Computed properties of WMo2Si6 (C222)

The starting structure is that of MoSi2 (P6_222), with 1/3 of the Mo replaced by W in one ordered arrangement.

The geometry is from PBE (GPAW, 500 eV cutoff) under symmetry constraints. Single-point runs followed with the hybrid HSE06 (VASP). Values from the machine-learned potential PET-MAD-S 1.6 follow a separate relaxation.

Computing times, on virtual CPUs of a shared server
Method | k-points | One run
PBE (GPAW) | 7×7×4 | 4 min on 2 CPUs
MS2 (GPAW) | 7×7×4 | 7.5 min on 2 CPUs
HSE06 (VASP) | 4×4×2 | not given
PET-MAD-S 1.6 | n/a | under 1 s on 1 CPU
One run is the wall time to compute the 9-atom cell from scratch, at fixed geometry with those k-points, plus any analysis of its bands, orbitals and charges, which differs between methods.

Spin-orbit coupling is left out of the properties listed below, though the crystal holds W.

Property | Method and value
Band gap (eV) | PBE gives 0.00, HSE06 gives 0.45
Formation energy (eV/atom) | PBE gives −0.399, PET-MAD-S 1.6 gives −0.364
Volume per atom (Å³) | PBE gives 13.60, PET-MAD-S 1.6 gives 13.26
Bulk modulus (GPa) | PBE gives 211, PET-MAD-S 1.6 gives 187
Highest TO phonon at Γ (cm⁻¹) | PBE gives 411, PET-MAD-S 1.6 gives 417

It has no band gap in PBE.

At 0 K, PBE finds no imaginary vibration at the zone centre.

data_WMo2Si6
_symmetry_space_group_name_H-M 'C222'
_symmetry_Int_Tables_number 21
_cell_length_a 4.621
_cell_length_b 7.996
_cell_length_c 6.625
_cell_angle_alpha 90
_cell_angle_beta 90
_cell_angle_gamma 90
loop_
_atom_site_label
_atom_site_fract_x
_atom_site_fract_y
_atom_site_fract_z
Si1 0 0.1647 0
Si2 0.245 0.0821 0.666
Mo1 0.25 0.25 0.3336
W1 0 0.5 0